Relaxed structures: HfZrS3Se

In HfZrS3Se, one S atom in 12 (site 1 of 3) was replaced by P, As or Br. All runs used one cell of 24 atoms, in which the atoms and the lattice relaxed.

P substituting for S (site 1 of 3) in HfZrS3Se (P3m1), 1 in 12, relaxed in PBE+D3(BJ) (GPAW):
{"group": "P3m1", "cell": {"a": 7.277, "c": 11.451}, "sites": [["Hf", "1b", "1/3", "2/3", 0.0008], ["Hf", "3d", 0.3301, 0.1651, 0.0005], ["P", "1a", 0, 0, 0.8684], ["S", "1a", 0, 0, 0.3673], ["S", "1c", "2/3", "1/3", 0.1263], ["S", "3d", 0.0015, 0.5007, 0.8753], ["S", "3d", 0.0027, 0.5014, 0.3683], ["S", "3d", 0.1672, 0.3344, 0.1278], ["Se", "1c", "2/3", "1/3", 0.6364], ["Se", "3d", 0.1646, 0.3293, 0.6387], ["Zr", "1b", "1/3", "2/3", 0.4955], ["Zr", "3d", 0.3334, 0.1667, 0.4911]]}

As substituting for S (site 1 of 3) in HfZrS3Se (P3m1), 1 in 12, spin-polarized, relaxed in PBE+D3(BJ) (GPAW):
{"group": "P3m1", "cell": {"a": 7.283, "c": 11.511}, "sites": [["As", "1a", 0, 0, 0.8578], ["Hf", "1b", "1/3", "2/3", 0.0011], ["Hf", "3d", 0.3336, 0.1668, 0.0033], ["S", "1a", 0, 0, 0.3677], ["S", "1c", "2/3", "1/3", 0.1283], ["S", "3d", 0.0007, 0.5003, 0.8769], ["S", "3d", 0.003, 0.5015, 0.3688], ["S", "3d", 0.167, 0.334, 0.1277], ["Se", "1c", "2/3", "1/3", 0.6351], ["Se", "3d", 0.1647, 0.3294, 0.6373], ["Zr", "1b", "1/3", "2/3", 0.4952], ["Zr", "3d", 0.3336, 0.1668, 0.4909]]}

Br substituting for S (site 1 of 3) in HfZrS3Se (P3m1), 1 in 12, relaxed in PBE+D3(BJ) (GPAW):
{"group": "P3m1", "cell": {"a": 7.276, "c": 11.792}, "sites": [["Br", "1a", 0, 0, 0.8627], ["Hf", "1b", "1/3", "2/3", 0.0046], ["Hf", "3d", 0.3457, 0.1728, 0.0089], ["S", "1a", 0, 0, 0.3684], ["S", "1c", "2/3", "1/3", 0.1351], ["S", "3d", 0.165, 0.3299, 0.1261], ["S", "3d", 0.5006, 0.0011, 0.3673], ["S", "3d", 0.5012, 0.0025, 0.8823], ["Se", "1c", "2/3", "1/3", 0.6309], ["Se", "3d", 0.168, 0.336, 0.6298], ["Zr", "1b", "1/3", "2/3", 0.4867], ["Zr", "3d", 0.3334, 0.1667, 0.4895]]}
